Relaxed structures: AgGaS2

In AgGaS2, a fraction x of the S atoms was replaced by Se. Every composition used one cell of 8 atoms with 4 of these sites, and the atoms and the lattice relaxed.

AgGaS2 (I-42d), relaxed in PBEsol+D3 (GPAW):
{"group": "I-42d", "cell": {"a": 5.616, "c": 10.467}, "sites": [["Ag", "4a", 0, 0, 0], ["Ga", "4b", 0, 0, 0.5], ["S", "8d", 0.2223, 0.75, 0.625]]}

AgGaSeS (I212121), relaxed in PBEsol+D3 (GPAW):
{"group": "I2_12_12_1", "cell": {"a": 5.639, "b": 5.823, "c": 10.747}, "sites": [["Ag", "4c", 0, 0.25, 0.3924], ["Ga", "4c", 0, 0.25, 0.8765], ["S", "4b", 0.25, 0.4644, 0], ["Se", "4a", 0.2369, 0, 0.75]]}
